Relaxed structures: Y2Sc5InN8

Shear strain was applied to Y2Sc5InN8 between [010] and [001]. The strain is the decrease of the right angle between them, in hundredths of a radian. Indices refer to the conventional cell of the ordered crystal (Cmmm). On the tetragonal axes of the simpler crystal in which Sc and In aren't told apart, [001] is of the type <110> and [010] is of the type <001>. Only the atoms relaxed in the strained cells.

Y2Sc5InN8 (Cmmm), relaxed in LDA (CP2K):
{"group": "Cmmm", "cell": {"a": 6.474, "b": 9.083, "c": 6.476}, "sites": [["In", "2d", 0, 0, 0.5], ["N", "4i", 0, 0.2549, 0], ["N", "4j", 0, 0.2487, 0.5], ["N", "8o", 0.2417, 0.5, 0.2409], ["Sc", "2b", 0, 0.5, 0], ["Sc", "8m", 0.25, 0.25, 0.2476], ["Y", "2a", 0, 0, 0], ["Y", "2c", 0, 0.5, 0.5]]}

Y2Sc5InN8 (Cmmm), +0.75% shear strain between [010] and [001], relaxed in r2SCAN (VASP):
{"group": "C2/m", "cell": {"a": 9.224, "b": 6.579, "c": 6.581, "beta": 90.43}, "sites": [["In", "2c", 0, 0, 0.5], ["N", "4i", 0.2447, 0.5, 0.0005], ["N", "4i", 0.2472, 0, 0.5002], ["N", "8j", 0, 0.2569, 0.7575], ["Sc", "2b", 0, 0.5, 0], ["Sc", "8j", 0.2499, 0.2495, 0.752], ["Y", "2a", 0, 0, 0], ["Y", "2d", 0, 0.5, 0.5]]}

Y2Sc5InN8 (Cmmm), +0.75% shear strain between [010] and [001], relaxed in PBEsol (Quantum ESPRESSO):
{"group": "C2/m", "cell": {"a": 9.149, "b": 6.526, "c": 6.528, "beta": 90.43}, "sites": [["In", "2c", 0, 0, 0.5], ["N", "4i", 0.2449, 0.5, 0.0005], ["N", "4i", 0.2481, 0, 0.5002], ["N", "8j", 0, 0.258, 0.7587], ["Sc", "2b", 0, 0.5, 0], ["Sc", "8j", 0.2498, 0.2495, 0.7524], ["Y", "2a", 0, 0, 0], ["Y", "2d", 0, 0.5, 0.5]]}

Y2Sc5InN8 (Cmmm), +0.75% shear strain between [010] and [001], relaxed in LDA (CP2K):
{"group": "C2/m", "cell": {"a": 9.083, "b": 6.474, "c": 6.476, "beta": 90.43}, "sites": [["In", "2c", 0, 0, 0.5], ["N", "4i", 0.2451, 0.5, 0.0005], ["N", "4i", 0.2487, 0, 0.5002], ["N", "8j", 0, 0.2583, 0.7591], ["Sc", "2b", 0, 0.5, 0], ["Sc", "8j", 0.2498, 0.2495, 0.7524], ["Y", "2a", 0, 0, 0], ["Y", "2d", 0, 0.5, 0.5]]}

Y2Sc5InN8 (Cmmm), +1.5% shear strain between [010] and [001], relaxed in r2SCAN (VASP):
{"group": "C2/m", "cell": {"a": 9.224, "b": 6.579, "c": 6.581, "beta": 90.86}, "sites": [["In", "2c", 0, 0, 0.5], ["N", "4i", 0.2447, 0.5, 0.001], ["N", "4i", 0.2472, 0, 0.5004], ["N", "8j", 0, 0.2569, 0.7575], ["Sc", "2b", 0, 0.5, 0], ["Sc", "8j", 0.2497, 0.249, 0.752], ["Y", "2a", 0, 0, 0], ["Y", "2d", 0, 0.5, 0.5]]}

Y2Sc5InN8 (Cmmm), +1.5% shear strain between [010] and [001], relaxed in PBEsol (Quantum ESPRESSO):
{"group": "C2/m", "cell": {"a": 9.149, "b": 6.526, "c": 6.528, "beta": 90.86}, "sites": [["In", "2c", 0, 0, 0.5], ["N", "4i", 0.2449, 0.5, 0.001], ["N", "4i", 0.2481, 0, 0.5004], ["N", "8j", 0, 0.258, 0.7587], ["Sc", "2b", 0, 0.5, 0], ["Sc", "8j", 0.2497, 0.249, 0.7524], ["Y", "2a", 0, 0, 0], ["Y", "2d", 0, 0.5, 0.5]]}

Y2Sc5InN8 (Cmmm), +1.5% shear strain between [010] and [001], relaxed in LDA (CP2K):
{"group": "C2/m", "cell": {"a": 9.083, "b": 6.474, "c": 6.476, "beta": 90.86}, "sites": [["In", "2c", 0, 0, 0.5], ["N", "4i", 0.2451, 0.5, 0.0009], ["N", "4i", 0.2487, 0, 0.5004], ["N", "8j", 0, 0.2583, 0.7591], ["Sc", "2b", 0, 0.5, 0], ["Sc", "8j", 0.2496, 0.249, 0.7524], ["Y", "2a", 0, 0, 0], ["Y", "2d", 0, 0.5, 0.5]]}

Y2Sc5InN8 (Cmmm), +2.25% shear strain between [010] and [001], relaxed in r2SCAN (VASP):
{"group": "C2/m", "cell": {"a": 9.224, "b": 6.579, "c": 6.581, "beta": 91.29}, "sites": [["In", "2c", 0, 0, 0.5], ["N", "4i", 0.2447, 0.5, 0.0015], ["N", "4i", 0.2472, 0, 0.5006], ["N", "8j", 0, 0.2569, 0.7575], ["Sc", "2b", 0, 0.5, 0], ["Sc", "8j", 0.2496, 0.2485, 0.752], ["Y", "2a", 0, 0, 0], ["Y", "2d", 0, 0.5, 0.5]]}

Y2Sc5InN8 (Cmmm), +2.25% shear strain between [010] and [001], relaxed in PBEsol (Quantum ESPRESSO):
{"group": "C2/m", "cell": {"a": 9.149, "b": 6.526, "c": 6.529, "beta": 91.29}, "sites": [["In", "2c", 0, 0, 0.5], ["N", "4i", 0.2449, 0.5, 0.0016], ["N", "4i", 0.2481, 0, 0.5006], ["N", "8j", 0.0001, 0.258, 0.7587], ["Sc", "2b", 0, 0.5, 0], ["Sc", "8j", 0.2495, 0.2485, 0.7524], ["Y", "2a", 0, 0, 0], ["Y", "2d", 0, 0.5, 0.5]]}

Y2Sc5InN8 (Cmmm), +2.25% shear strain between [010] and [001], relaxed in LDA (CP2K):
{"group": "C2/m", "cell": {"a": 9.083, "b": 6.474, "c": 6.477, "beta": 91.29}, "sites": [["In", "2c", 0, 0, 0.5], ["N", "4i", 0.2451, 0.5, 0.0014], ["N", "4i", 0.2487, 0, 0.5005], ["N", "8j", 0.0001, 0.2583, 0.7591], ["Sc", "2b", 0, 0.5, 0], ["Sc", "8j", 0.2495, 0.2486, 0.7524], ["Y", "2a", 0, 0, 0], ["Y", "2d", 0, 0.5, 0.5]]}
